Computed properties of Rb4H3Cl (Pm-3m)

Rb4H3Cl was modelled from RbCl (Fm-3m) by replacing 75% of the Cl by H in an ordered pattern.

Structure relaxed by r2SCAN in the program VASP. Also run on that structure: G0W0@r2SCAN (VASP). Relaxed separately: PBEsol (Quantum ESPRESSO).

Computing times, on virtual CPUs of a shared Intel Xeon server
Method | k-points | One run
r2SCAN (VASP) | 4×4×4 | not given
PBEsol (Quantum ESPRESSO) | 4×4×4 | 90 s on 1 CPU
MVS (VASP) | 4×4×4 | not given
r2SCAN0 (VASP) | 2×2×2 | not given
HSE06 (VASP) | 2×2×2 | not given
G0W0@r2SCAN (VASP) | 2×2×2 | not given
evGW0@r2SCAN (VASP) | 2×2×2 | not given
G0W0+BSE (VASP) | 4×4×4 | not given
One run is the wall time to compute the 8-atom cell from scratch, at fixed geometry with those k-points, plus any analysis of its bands, orbitals and charges, which differs between methods. The time of a method with +BSE in its name includes its semilocal bands and screening, but not the run whose gap it borrows.

The G0W0@r2SCAN gap is rough, as its basis and k-mesh aren't fully converged. The thermal expansion is from quasi-harmonic theory to first order, for the perfect crystal. Against 74 measured crystals, r2SCAN's mean coefficient was typically 10% off, and one time in ten 30% or more. PBEsol's was no worse, at 9% and 21%. The phonons were computed in supercells, with k-meshes of their own. The learned potential's expansion is only a rough guide: typically 10% off PBEsol's, and at times a third or more.

{"space_group": "Pm-3m (No. 221)", "abc_angstrom": [6.285, 6.285, 6.285], "angles": [90, 90, 90], "sites": [["H", "3c", 0, 0.5, 0.5], ["Cl", "1a", 0, 0, 0], ["Rb", "3d", 0, 0, 0.5], ["Rb", "1b", 0.5, 0.5, 0.5]]}

At 0 K, r2SCAN finds no imaginary vibration at the zone centre. Its r2SCAN energy of mixing from RbCl and RbH in the Fm-3m structure is +27 meV/atom.

Band gap (eV): r2SCAN gives 3.33, G0W0@r2SCAN gives 5.44, PBEsol gives 2.75
Formation energy (eV/atom): r2SCAN gives −0.723, PBEsol gives −0.621
Volume per atom (Å³): r2SCAN gives 31.04, PBEsol gives 29.87
Mean linear thermal expansion coefficient at 300 K (10⁻⁶/K): r2SCAN gives 34.0, PBEsol gives 39.1

In r2SCAN the gap is direct in this ordered cell; the valence edge is mainly H s; the conduction edge is mainly Rb d and Rb s. The self-consistent evGW0@r2SCAN in the program VASP gives a band gap of 5.80 eV. Excitons were added by the Bethe-Salpeter equation (G0W0+BSE, in VASP), on PBEsol bands moved rigidly to the gap of G0W0@r2SCAN. The equation's k-mesh and limited bands can put its refractive index 5% off, or 10% near the absorption edge. Too narrow a borrowed gap puts the excitons too low by as much, and an index too high. In G0W0+BSE, the mean refractive index at 589 nm is 1.70.